Relaxed structures: SbO2

Films of SbO2 with (001) faces were cut to different thicknesses. Each has the bulk's composition, and bare surfaces. The in-plane lattice was held at the bulk's, and all atoms relaxed.

The (001) surface of SbO2 (C2/c), 6.5 Å film, relaxed in r2SCAN (VASP):
15
Lattice="4.8653 0 0 -2.4327 6.05 0 0 0 19.0524" pbc="T T F"
O 1.974 3.159 6.728
Sb 1.134 5.249 6.747
O 0.031 0.694 7.017
O 2.357 0.333 8.144
Sb 1.216 2.011 8.103
O 0.313 3.963 8.285
O 2.723 2.702 9.361
Sb -0.859 5.002 9.526
O 0.291 1.253 9.692
O 0.313 6.042 10.767
Sb 3.648 1.944 10.95
O -0.076 3.622 10.908
O 2.464 3.261 12.036
O 4.407 0.796 12.324
Sb 1.134 4.755 12.306

The (001) surface of SbO2 (C2/c), 6.5 Å film, relaxed in PBEsol (GPAW):
15
Lattice="4.8548 0 0 -2.4274 6.0208 0 0 0 19.0524" pbc="T T F"
O 1.983 3.169 6.735
Sb 1.144 5.224 6.751
O 0.054 0.701 6.985
Sb 1.208 2.008 8.099
O 2.372 0.343 8.163
O 0.271 3.935 8.261
O 2.71 2.72 9.369
Sb -0.886 4.978 9.526
O 0.282 1.216 9.683
O 2.699 0 10.791
O -0.056 3.593 10.89
Sb 3.635 1.928 10.953
O 2.481 3.234 12.068
O 4.41 0.767 12.318
Sb 1.144 4.733 12.301

The (001) surface of SbO2 (C2/c), 9.1 Å film, relaxed in r2SCAN (VASP):
21
Lattice="4.8653 0 0 -2.4327 6.05 0 0 0 21.6595" pbc="T T F"
O 2.033 3.104 6.726
Sb 1.154 5.165 6.74
O 0.033 0.648 6.967
O 2.351 0.215 8.085
Sb 1.241 1.92 8.053
O 0.322 3.831 8.295
O 2.672 2.548 9.377
Sb -0.954 4.858 9.44
O 0.296 1.158 9.631
O 0.436 5.783 10.637
Sb 3.649 1.628 10.83
O -0.436 3.523 11.023
O 2.137 2.099 12.029
Sb 0.954 4.448 12.219
O -0.239 0.709 12.282
O -0.322 5.476 13.364
Sb 1.192 1.336 13.606
O 0.082 3.042 13.575
O 2.4 2.609 14.693
O 0.399 0.152 14.934
Sb -1.154 4.142 14.92

The (001) surface of SbO2 (C2/c), 9.1 Å film, relaxed in PBEsol (GPAW):
21
Lattice="4.8548 0 0 -2.4274 6.0208 0 0 0 21.6595" pbc="T T F"
O 2.049 3.113 6.728
Sb 1.17 5.145 6.743
O 0.059 0.657 6.938
Sb 1.243 1.921 8.048
O 2.369 0.23 8.094
O 0.301 3.812 8.275
O 2.665 2.57 9.385
Sb -0.971 4.834 9.437
O 0.3 1.136 9.626
O 0.438 5.75 10.635
Sb 3.641 1.62 10.83
O -0.438 3.512 11.024
O 2.128 2.105 12.033
Sb 0.971 4.427 12.223
O -0.238 0.671 12.275
O -0.301 5.45 13.384
Sb 1.184 1.32 13.611
O 0.059 3.011 13.565
O 2.369 2.584 14.721
O 0.378 0.128 14.932
Sb -1.17 4.117 14.916

The (001) surface of SbO2 (C2/c), 11.7 Å film, relaxed in r2SCAN (VASP):
27
Lattice="4.8653 0 0 -2.4327 6.05 0 0 0 24.2667" pbc="T T F"
O 2.03 2.996 6.685
Sb 1.143 5.058 6.705
O 0.011 0.552 6.927
O 2.329 0.1 8.034
Sb 1.231 1.813 8.006
O 0.322 3.723 8.267
O 2.649 2.432 9.349
Sb -0.97 4.748 9.402
O 0.293 1.053 9.586
O 0.431 5.673 10.59
Sb 3.644 1.509 10.765
O -0.418 3.372 11.016
O 2.198 1.97 12.047
Sb 1.013 4.304 12.133
O -0.235 0.588 12.22
O -0.418 5.237 13.25
Sb 1.211 1.05 13.502
O 0.431 2.935 13.676
O 2.726 1.505 14.681
O 0.217 0.127 14.918
Sb -0.97 3.861 14.864
O 0.322 4.885 16
O -0.104 2.458 16.232
Sb 3.663 0.746 16.261
O 2.444 2.006 17.34
Sb 1.143 3.55 17.561
O 2.03 5.612 17.581

The (001) surface of SbO2 (C2/c), 11.7 Å film, relaxed in PBEsol (GPAW):
27
Lattice="4.8548 0 0 -2.4274 6.0208 0 0 0 24.2667" pbc="T T F"
O 2.039 3.008 6.683
Sb 1.155 5.043 6.708
O 0.038 0.562 6.895
O 2.346 0.125 8.044
Sb 1.228 1.82 7.998
O 0.299 3.711 8.245
O 2.638 2.462 9.354
Sb -0.993 4.729 9.398
O 0.294 1.038 9.581
O 0.425 5.648 10.586
Sb 3.629 1.506 10.762
O -0.426 3.364 11.013
O 2.183 1.983 12.05
Sb 1.025 4.283 12.133
O 4.611 0.563 12.217
O -0.426 5.203 13.254
Sb 1.202 1.04 13.505
O 0.425 2.919 13.681
O 2.721 1.508 14.686
O 0.21 0.084 14.912
Sb -0.993 3.838 14.869
O 0.299 4.856 16.021
O -0.082 2.421 16.222
Sb 3.655 0.726 16.268
O 2.465 1.984 17.372
Sb 1.155 3.524 17.559
O 2.039 5.558 17.584

The (001) surface of SbO2 (C2/c), 14.3 Å film, relaxed in r2SCAN (VASP):
33
Lattice="4.8653 0 0 -2.4327 6.05 0 0 0 26.8738" pbc="T T F"
O 2.05 2.896 6.643
Sb 1.16 4.953 6.665
O 0.028 0.45 6.878
O 2.345 0 7.988
Sb 1.244 1.711 7.959
O 0.338 3.62 8.224
O 2.652 2.328 9.312
Sb -0.962 4.644 9.353
O 0.303 0.955 9.537
O 0.442 5.569 10.546
Sb 3.654 1.402 10.715
O -0.414 3.262 10.981
O 2.228 1.854 12.023
Sb 1.021 4.203 12.088
O 4.641 0.474 12.164
O -0.41 5.13 13.208
Sb 1.216 0.93 13.437
O 0.41 2.78 13.666
O 2.657 1.386 14.71
Sb -1.021 3.707 14.786
O 0.205 0.006 14.85
O 0.414 4.648 15.893
Sb 3.644 0.458 16.159
O -0.442 2.341 16.328
O 2.13 0.905 17.336
Sb 0.962 3.266 17.52
O 2.213 5.582 17.562
O -0.338 4.29 18.65
Sb 1.189 0.149 18.915
O 0.088 1.86 18.885
O 2.404 1.41 19.996
Sb -1.16 2.957 20.209
O 2.816 5.014 20.231

The (001) surface of SbO2 (C2/c), 14.3 Å film, relaxed in PBEsol (GPAW):
33
Lattice="4.8548 0 0 -2.4274 6.0208 0 0 0 26.8738" pbc="T T F"
O 2.062 2.906 6.637
Sb 1.175 4.938 6.663
O 0.053 0.463 6.848
Sb 1.245 1.717 7.949
O 2.362 0.022 7.995
O 0.319 3.607 8.2
O 2.645 2.359 9.316
Sb -0.978 4.627 9.348
O 0.309 0.939 9.531
O 0.443 5.545 10.539
Sb 3.646 1.402 10.709
O -0.415 3.258 10.975
O 2.221 1.872 12.026
Sb 1.038 4.186 12.088
O 4.629 0.452 12.158
O -0.41 5.103 13.209
Sb 1.214 0.925 13.437
O 0.41 2.769 13.665
O 2.653 1.399 14.716
Sb -1.038 3.685 14.786
O -2.221 6 14.848
O 0.415 4.614 15.898
Sb 3.636 0.449 16.165
O -0.443 2.327 16.335
O 2.118 0.912 17.343
Sb 0.978 3.244 17.526
O 2.21 5.513 17.558
O -0.319 4.264 18.673
Sb 1.182 0.134 18.925
O 0.065 1.829 18.879
O 2.374 1.388 20.026
Sb -1.175 2.934 20.21
O 2.793 4.965 20.236
